Computed properties of Rb2CaZn2Se3S (Cm)

This crystal was modelled from Rb2CaZn2Se4 (C2/m) by replacing 25% of the Se by S in an ordered pattern.

The geometry is from HSE06 (our DFT code, 420 eV cutoff) under symmetry constraints. Values from r2SCAN (our DFT code) and the machine-learned potential SevenNet-0 follow a separate relaxation.

Computing times, on virtual CPUs of a shared AMD EPYC server
Method | k-points | One run
HSE06 (our DFT code) | 4×2×4 | 72 s on 2 CPUs
r2SCAN (our DFT code) | 6×4×6 | 2.5 min on 1 CPU
r2SCAN+D4 (our DFT code) | 6×4×6 | 80 s on 1 CPU
DSH (our DFT code) | 4×2×4 | 1.7 min on 2 CPUs
SevenNet-0 | n/a | under 1 s on 1 CPU
One run is the wall time to compute the 9-atom cell from scratch, at fixed geometry with those k-points, plus any analysis of its bands, orbitals and charges, which differs between methods. One run of DSH (our DFT code) leaves out the run for its permittivity. Semilocal runs correct the energies, forces and stresses of HSE06 (our DFT code) for a coarse k-mesh, and a single run's time leaves them out.

The formation energy's elemental references include the S8 molecule. The HSE06 k-mesh is coarse, which can put its gap about 0.05 eV off.

{"space_group": "Cm (No. 8)", "abc_angstrom": [15.811, 4.142, 8.135], "angles": [90, 109.59, 90], "sites": [["Ca", "2a", 0.997, 0, 0.996], ["Zn", "2a", 0.6727, 0, 0.9729], ["Zn", "2a", 0.3274, 0, 0.0218], ["S", "2a", 0.7937, 0, 0.8487], ["Se", "2a", 0.2053, 0, 0.1647], ["Se", "2a", 0.5232, 0, 0.7634], ["Se", "2a", 0.4766, 0, 0.2311], ["Rb", "2a", 0.874, 0, 0.4532], ["Rb", "2a", 0.1301, 0, 0.5483]]}

Band gap (eV): HSE06 gives 2.76, r2SCAN gives 2.31
Formation energy (eV/atom): HSE06 gives −1.338, r2SCAN gives −1.406, SevenNet-0 gives −1.214
Volume per atom (Å³): HSE06 gives 27.88, r2SCAN gives 27.45, SevenNet-0 gives 28.33
Bulk modulus (GPa): HSE06 gives 26, r2SCAN gives 28, SevenNet-0 gives 23

The hybrid DSH in our DFT code disagrees on the band gap, giving 3.59 eV. Local-orbital LDA in the program CP2K disagrees on the volume per atom, giving 25.41 Å³.

At 0 K, PBEsol in our DFT code finds no imaginary vibration at the zone centre. Its HSE06 energy of mixing from Rb2CaZn2Se4 and Rb2CaZn2S4 in the C2/m structure is +10 meV/atom.